Relaxed structures: CaLaPd5As2

One point defect at a time was put into CaLaPd5As2: Ca vacancy; Pd interstitial. The perfect cell has 36 atoms. Its lattice was held, and the atoms relaxed.

CaLaPd5As2 (P4/mmm), relaxed in r2SCAN:
{"group": "P4/mmm", "cell": {"a": 4.337, "c": 8.842}, "sites": [["As", "2h", 0.5, 0.5, 0.3553], ["Ca", "1a", 0, 0, 0], ["La", "1b", 0, 0, 0.5], ["Pd", "1c", 0.5, 0.5, 0], ["Pd", "4i", 0, 0.5, 0.2213]]}

CaLaPd5As2 (P4/mmm), relaxed in PBEsol:
{"group": "P4/mmm", "cell": {"a": 4.286, "c": 8.793}, "sites": [["As", "2h", 0.5, 0.5, 0.3561], ["Ca", "1a", 0, 0, 0], ["La", "1b", 0, 0, 0.5], ["Pd", "1c", 0.5, 0.5, 0], ["Pd", "4i", 0, 0.5, 0.2211]]}

A neutral Ca vacancy in CaLaPd5As2 (P4/mmm), 36-atom cell, relaxed in r2SCAN:
{"group": "I4/mmm", "cell": {"a": 8.675, "c": 17.683}, "sites": [["As", "16m", 0.2462, 0.2462, 0.1758], ["Ca", "2b", 0, 0, 0.5], ["Ca", "4c", 0, 0.5, 0], ["La", "4d", 0, 0.5, 0.25], ["La", "4e", 0, 0, 0.2483], ["Pd", "8h", 0.2479, 0.2479, 0.5], ["Pd", "16n", 0, 0.2376, 0.1033], ["Pd", "16n", 0, 0.2495, 0.3873]]}

A neutral Ca vacancy in CaLaPd5As2 (P4/mmm), 36-atom cell, relaxed in PBEsol:
{"group": "I4/mmm", "cell": {"a": 8.571, "c": 17.585}, "sites": [["As", "16m", 0.2461, 0.2461, 0.1765], ["Ca", "2b", 0, 0, 0.5], ["Ca", "4c", 0, 0.5, 0], ["La", "4d", 0, 0.5, 0.25], ["La", "4e", 0, 0, 0.2485], ["Pd", "8h", 0.2482, 0.2482, 0.5], ["Pd", "16n", 0, 0.2375, 0.1034], ["Pd", "16n", 0, 0.2501, 0.3876]]}

A neutral Pd interstitial in CaLaPd5As2 (P4/mmm), 36-atom cell, relaxed in r2SCAN:
37
Lattice="0 8.6749 0 -8.6749 0 0 4.3374 4.3374 8.8415" pbc="T T T"
Pd -1.998 2.155 0.04
Pd -2.287 6.493 0.007
Ca 0.005 4.328 0.141
Pd -6.668 6.493 0.06
Ca 0.005 8.657 0.141
Pd -4.188 2.155 1.714
Pd -4.43 6.493 1.775
Pd 0.428 2.155 1.873
Pd -6.295 4.228 1.897
Pd -2.373 4.431 1.94
Pd -2.373 8.555 1.94
Pd -6.295 8.757 1.897
Pd -0.404 6.493 1.957
As -1.859 2.155 2.572
As -6.751 6.493 2.599
As -6.109 2.155 3.184
As -2.519 6.493 3.34
La -4.37 4.305 4.436
La -0.198 4.685 4.402
La -0.198 8.3 4.402
La -4.37 8.681 4.436
Pd 0.529 10.83 4.514
As 2.397 6.493 5.408
As -2.294 10.83 5.405
As -1.945 6.493 6.288
As 1.986 10.83 6.447
Pd -2.388 4.189 6.878
Pd 2.382 4.471 6.906
Pd 0.419 6.493 6.88
Pd 2.382 8.514 6.906
Pd -2.388 8.797 6.878
Pd -4.284 6.493 7.004
Pd -4.337 10.83 6.979
Pd -0.414 10.83 6.977
Ca 0.007 4.329 8.661
Ca 0.007 8.657 8.661
Pd -2.016 6.493 8.753

A neutral Pd interstitial in CaLaPd5As2 (P4/mmm), 36-atom cell, relaxed in PBEsol:
37
Lattice="0 8.5714 0 -8.5714 0 0 4.2857 4.2857 8.7927" pbc="T T T"
Pd -2.002 2.13 0.053
Ca 0.009 4.274 0.096
Pd -6.573 6.415 0.076
Ca 0.009 8.556 0.096
Pd -4.179 2.13 1.76
Pd 0.368 2.13 1.834
Pd -4.343 6.415 1.789
Pd -6.261 4.165 1.899
Pd -2.295 4.381 1.92
Pd -0.34 6.415 1.902
Pd -2.295 8.45 1.92
Pd -6.261 8.665 1.899
As -1.888 2.13 2.642
As -6.612 6.415 2.654
As -6.107 2.13 3.237
As -2.432 6.415 3.328
La -4.296 4.25 4.401
La -0.128 4.667 4.372
La -0.128 8.163 4.372
La -4.296 8.581 4.401
Pd 0.343 10.701 4.459
As 2.351 6.415 5.392
As -2.243 10.701 5.391
As -1.97 6.415 6.165
As 1.991 10.701 6.282
Pd -2.308 4.14 6.844
Pd -2.308 8.69 6.844
Pd 2.309 4.412 6.865
Pd -4.254 6.415 6.945
Pd 0.354 6.415 6.872
Pd 2.309 8.418 6.865
Pd -4.269 10.701 6.925
Pd -0.352 10.701 6.979
Ca 0.006 4.282 8.663
Pd -2.006 6.415 8.686
Ca 0.006 8.549 8.663
Pd 2.046 10.701 8.749
